Monoclinic Cr2TiTe2Se2 from first principles

Cr2TiTe2Se2 was derived from Cr2TiTe4 (C2/m) by making a 1 + 1 superlattice of Te and Se (100) planes.

Method
The geometry is from r2SCAN (VASP, 450 eV cutoff) under symmetry constraints. Single-point runs followed with vdW-DF2 (VASP). Values from PBEsol (VASP) and the machine-learned potential PET-OMat-S follow a separate relaxation.

Computing times, on virtual CPUs of a shared Intel Xeon server
Method | k-points | One run
r2SCAN (VASP) | 11×7×11 | not given
r2SCAN (GPAW) | 11×7×11 | 32 min on 8 CPUs
PBEsol (VASP) | 11×7×11 | not given
vdW-DF2 (VASP) | 11×7×11 | not given
HSE06 (VASP) | 6×4×6 | not given
PET-OMat-S | n/a | under 1 s on 1 CPU
PBEsol+DMFT (w2dynamics) | 10×6×10 | not given
One run is the wall time to compute the 7-atom cell from scratch, at fixed geometry with those k-points, plus any analysis of its bands, orbitals and charges, which differs between methods. DMFT's k-points and times are for primitive cells, which can have fewer atoms, and one run covers its bands and all the iterations of its loop.

r2SCAN tends to overstate a metal's moments. vdW-DF2 is the second nonlocal van der Waals functional, made for molecules. The density of states is a broadened average over interpolated bands, and can be 20% or more from the value at the Fermi level itself. The spins were started parallel, and another order may lie lower.

Structure
Monoclinic, Cm (No. 8), with a = 14.084 Å, b = 3.792 Å, c = 6.792 Å, β = 118.1°
Ti 2a (0.9906, 0, 0.987)
Cr 2a (0.7455, 0, 0.727), 2a (0.2695, 0, 0.290)
Se 2a (0.8720, 0, 0.555), 2a (0.3668, 0, 0.022)
Te 2a (0.1203, 0, 0.448), 2a (0.6353, 0, 0.970)

Properties
Property | r2SCAN | PBEsol | PET-OMat-S | vdW-DF2
Formation energy (eV/atom) | −0.789 | −0.485 | −0.510 | n/a
Spin moment per atom (μB) | 1.14 | 0.93 | n/a | 1.08
Volume per atom (Å³) | 22.85 | 20.95 | 22.42 | n/a
Bulk modulus (GPa) | n/a | n/a | 48 | n/a
Density of states within 0.4 eV of E_F (states/eV per atom) | 0.30 | 0.60 | n/a | 0.54

It has no band gap in r2SCAN, and the states at the Fermi level are mainly Ti d and Cr d. Dynamical mean-field theory (PBEsol+DMFT in w2dynamics; U = 4.5 eV and J = 0.7 eV on Cr d; U = 3.7 eV and J = 0.57 eV on Ti d; a static U of 3 eV on Se p and 2 eV on Te p) describes the paramagnet at 600 K. Such results depend on U and J, and some true Mott insulators stay metals. The paramagnet is a bad metal, in which d electrons of Cr scatter too strongly to form quasiparticles, so it has no mass enhancement. It has unscreened d moments of up to 3.9 μB.

Stability
At 0 K, PET-OMat-S finds no imaginary vibration in a supercell of 28 atoms.